Relaxed structures: Fe2Co3Ni3

Shear strain was applied to Fe2Co3Ni3 between [110] and [001]. The strain is the decrease of the right angle between them, in hundredths of a radian. Only the atoms relaxed in the strained cells.

Fe2Co3Ni3 (P-4m2), +1.5% shear strain between [110] and [001], spin-polarized, relaxed in PBEsol (VASP):
{"group": "C2", "cell": {"a": 4.957, "b": 4.957, "c": 6.876, "beta": 90.86}, "sites": [["Co", "2b", 0, 0.4995, 0.5], ["Co", "4c", 0.2498, 0.25, 0.7483], ["Fe", "2a", 0, 0.0002, 0], ["Fe", "2b", 0, 0.9998, 0.5], ["Ni", "2a", 0, 0.5003, 0], ["Ni", "4c", 0.2498, 0.7501, 0.7514]]}

Fe2Co3Ni3 (P-4m2), +3% shear strain between [110] and [001], spin-polarized, relaxed in PBEsol (VASP):
{"group": "C2", "cell": {"a": 4.958, "b": 4.957, "c": 6.876, "beta": 91.72}, "sites": [["Co", "2b", 0, 0.499, 0.5], ["Co", "4c", 0.2496, 0.2501, 0.7483], ["Fe", "2a", 0, 0.0005, 0], ["Fe", "2b", 0, 0.9994, 0.5], ["Ni", "2a", 0, 0.5007, 0], ["Ni", "4c", 0.2495, 0.7501, 0.7514]]}

Fe2Co3Ni3 (P-4m2), +4.5% shear strain between [110] and [001], spin-polarized, relaxed in PBEsol (VASP):
{"group": "C2", "cell": {"a": 4.959, "b": 4.957, "c": 6.877, "beta": 92.58}, "sites": [["Co", "2b", 0, 0.4985, 0.5], ["Co", "4c", 0.2494, 0.2502, 0.7483], ["Fe", "2a", 0, 0.0007, 0], ["Fe", "2b", 0, 0.9991, 0.5], ["Ni", "2a", 0, 0.501, 0], ["Ni", "4c", 0.2492, 0.7502, 0.7515]]}
